Crystal record: MgPt3Se8 (R-3m)

This crystal was derived from MgPt3O8 (R-3m) by replacing O by Se.

How was it computed?
We optimised the atoms and lattice with plane-wave r2SCAN+D3(BJ) in our DFT code, keeping the symmetry. For comparison we relaxed it with the hybrid HSE06+D3(BJ) (our DFT code).

Computing times, on virtual CPUs of a shared AMD EPYC server
Method | k-points | One run
r2SCAN+D3(BJ) (our DFT code) | 5×5×5 | 69 s on 1 CPU
r2SCAN+D3(BJ) (VASP) | 5×5×5 | not given
r2SCAN+D3(BJ)-ATM (our DFT code) | 5×5×5 | 47 s on 1 CPU
M06-SX (VASP) | 3×3×3 | not given
HSE06+D3(BJ) (our DFT code) | 5×5×5 | 41 s on 8 CPUs
One run is the wall time to compute the 12-atom cell from scratch, at fixed geometry with those k-points, plus any analysis of its bands, orbitals and charges, which differs between methods.

A machine-learned potential finds that this structure, once disturbed, distorts and gains at least 65 meV per atom. HSE06+D3(BJ) (our DFT code): In tests on layered crystals, this functional made a layer's own lattice about 1% too small, and put the layers about 3% too close. HSE06+D3(BJ) tends to make a metal's bands too wide and its moments too large, so a GGA is often nearer to measurement. The density of states is a broadened average over interpolated bands, and can be 20% or more from the value at the Fermi level itself.

Where are the atoms?
The crystal is trigonal (R-3m). Its primitive cell in POSCAR format:
MgPt3Se8
1.0
3.729 2.1529 5.4344
-3.729 2.1529 5.4344
0 -4.3058 5.4344
Se Mg Pt
8 1 3
Direct
0.2549 0.2549 0.2549
0.7451 0.7451 0.7451
0.7404 0.2663 0.7404
0.2596 0.7337 0.2596
0.7404 0.7404 0.2663
0.2596 0.2596 0.7337
0.2663 0.7404 0.7404
0.7337 0.2596 0.2596
0 0 0
0.5 0.5 0
0 0.5 0.5
0.5 0 0.5

What does the calculation predict?
Property | Method and value
Formation energy (eV/atom) | r2SCAN+D3(BJ) gives −0.442, HSE06+D3(BJ) gives −0.421
Volume per atom (Å³) | r2SCAN+D3(BJ) gives 21.81, HSE06+D3(BJ) gives 20.57
Density of states within 0.4 eV of E_F (states/eV per atom) | r2SCAN+D3(BJ) gives 0.43, HSE06+D3(BJ) gives 0.28
Highest phonon at Γ (cm⁻¹) | r2SCAN+D3(BJ) gives 276, HSE06+D3(BJ) gives 288

It has no band gap in r2SCAN+D3(BJ), and the states at the Fermi level are mainly Se p. It has none in HSE06+D3(BJ) either. BEEF-vdW in the program VASP disagrees on the volume per atom, giving 23.47 Å³.

What is known of its stability?
At 0 K, r2SCAN+D3(BJ) finds no imaginary vibration at the zone centre, though rVV10 in our DFT code finds almost no stiffness against one strain.